Relaxed structures: TiNiGe

The amount of Zn in TiNiGe was varied, by putting it in place of one Ni atom in cells of 27 and 18 atoms. In each cell the atoms and the lattice relaxed.

TiNiGe (P-62m), relaxed in HSE06:
{"group": "P-62m", "cell": {"a": 6.214, "c": 3.666}, "sites": [["Ge", "1a", 0, 0, 0], ["Ge", "2d", "1/3", "2/3", 0.5], ["Ni", "3g", 0, 0.7479, 0.5], ["Ti", "3f", 0, 0.4232, 0]]}

Zn substituting for Ni in TiNiGe (P-62m), 11.1% Zn, relaxed in r2SCAN:
27
Lattice="6.2503 0 3.724 -3.1252 5.3588 3.724 -3.1252 -5.3588 3.724" pbc="T T T"
Ge 0.087 0 0.08
Ni 0.771 -1.35 1.912
Ni 0.771 1.35 1.912
Ti -1.343 -2.289 3.707
Ge -0.063 0 3.722
Ti 2.577 0 3.748
Ti -1.343 2.289 3.707
Ni 0.791 -1.349 5.535
Ni 4.67 0 5.543
Ni 0.791 1.349 5.535
Ge -0.046 -3.542 5.599
Ge -3.129 -1.781 5.58
Ge 3.112 -1.809 5.578
Ni -1.558 0 5.626
Ge -3.129 1.781 5.58
Ge 3.112 1.809 5.578
Ge -0.046 3.542 5.599
Ti -1.343 -2.238 7.444
Ti -3.596 0 7.438
Ge 0.116 0 7.37
Ti 2.712 0 7.435
Ti -1.343 2.238 7.444
Ti 1.789 -3.084 7.469
Ti 1.789 3.084 7.469
Ni 0.779 -1.311 9.308
Zn -1.457 0 9.319
Ni 0.779 1.311 9.308

Zn substituting for Ni in TiNiGe (P-62m), 11.1% Zn, relaxed in PBEsol:
27
Lattice="6.2169 0 3.7034 -3.1085 5.3298 3.7035 -3.1085 -5.3298 3.7035" pbc="T T T"
Ge 0.087 0 0.076
Ni 0.763 -1.337 1.902
Ni 0.763 1.337 1.902
Ti -1.336 -2.28 3.685
Ge -0.068 0 3.702
Ti 2.563 0 3.726
Ti -1.336 2.28 3.685
Ge -3.11 -1.771 5.549
Ge 3.096 -1.799 5.546
Ni 0.784 -1.336 5.504
Ni 4.651 0 5.508
Ni 0.784 1.336 5.504
Ge -3.11 1.771 5.549
Ge 3.096 1.799 5.546
Ge -0.049 -3.521 5.57
Ni -1.542 0 5.599
Ge -0.049 3.521 5.57
Ge 0.121 0 7.333
Ti 1.78 -3.066 7.426
Ti -1.336 -2.224 7.406
Ti -3.574 0 7.399
Ti 2.703 0 7.393
Ti -1.336 2.224 7.406
Ti 1.78 3.066 7.426
Ni 0.774 -1.299 9.259
Zn -1.459 0 9.267
Ni 0.774 1.299 9.259

Zn substituting for Ni in TiNiGe (P-62m), 11.1% Zn, relaxed in HSE06:
27
Lattice="6.245 0 3.7045 -3.1225 5.3653 3.7045 -3.1225 -5.3653 3.7045" pbc="T T T"
Ge 0.09 0 0.093
Ni 0.778 -1.371 1.905
Ni 0.778 1.371 1.905
Ti -1.346 -2.296 3.689
Ge -0.065 0 3.701
Ti 2.576 0 3.734
Ti -1.346 2.296 3.689
Ge 3.108 -1.813 5.549
Ni 0.795 -1.368 5.503
Ni 4.648 0 5.511
Ni 0.795 1.368 5.503
Ge 3.108 1.813 5.549
Ge -0.042 -3.55 5.569
Ge -3.13 -1.78 5.552
Ni -1.574 0 5.596
Ge -3.13 1.78 5.552
Ge -0.042 3.55 5.569
Ge 0.117 0 7.319
Ti 1.786 -3.08 7.434
Ti -1.344 -2.249 7.399
Ti -3.589 0 7.399
Ti 2.717 0 7.392
Ti -1.344 2.249 7.399
Ti 1.786 3.08 7.434
Ni 0.78 -1.326 9.258
Zn -1.445 0 9.272
Ni 0.78 1.326 9.258

Zn substituting for Ni in TiNiGe (P-62m), 16.7% Zn, relaxed in r2SCAN:
{"group": "Amm2", "cell": {"a": 7.471, "b": 10.705, "c": 6.276}, "sites": [["Ge", "4c", 0.241, 0, 0.011], ["Ge", "4d", 0, 0.1654, 0.4983], ["Ge", "4e", 0.5, 0.172, 0.4914], ["Ni", "2a", 0, 0, 0.7509], ["Ni", "4d", 0, 0.1274, 0.1272], ["Ni", "4e", 0.5, 0.1229, 0.123], ["Ti", "4c", 0.2503, 0, 0.4226], ["Ti", "8f", 0.2446, 0.2114, 0.7844], ["Zn", "2b", 0.5, 0, 0.7646]]}

Zn substituting for Ni in TiNiGe (P-62m), 16.7% Zn, relaxed in PBEsol:
{"group": "Amm2", "cell": {"a": 7.431, "b": 10.647, "c": 6.244}, "sites": [["Ge", "4c", 0.2587, 0, 0.0111], ["Ge", "4d", 0, 0.1722, 0.4913], ["Ge", "4e", 0.5, 0.1653, 0.4984], ["Ni", "2b", 0.5, 0, 0.7518], ["Ni", "4d", 0, 0.1222, 0.123], ["Ni", "4e", 0.5, 0.1269, 0.1268], ["Ti", "4c", 0.2494, 0, 0.423], ["Ti", "8f", 0.2553, 0.2115, 0.7844], ["Zn", "2a", 0, 0, 0.7632]]}

Zn substituting for Ni in TiNiGe (P-62m), 16.7% Zn, relaxed in HSE06:
{"group": "Amm2", "cell": {"a": 7.439, "b": 10.715, "c": 6.27}, "sites": [["Ge", "4c", 0.2602, 0, 0.0119], ["Ge", "4d", 0, 0.1714, 0.491], ["Ge", "4e", 0.5, 0.1653, 0.4981], ["Ni", "2b", 0.5, 0, 0.7488], ["Ni", "4d", 0, 0.1245, 0.1229], ["Ni", "4e", 0.5, 0.1289, 0.128], ["Ti", "4c", 0.2503, 0, 0.4234], ["Ti", "8f", 0.2554, 0.2121, 0.7837], ["Zn", "2a", 0, 0, 0.7659]]}
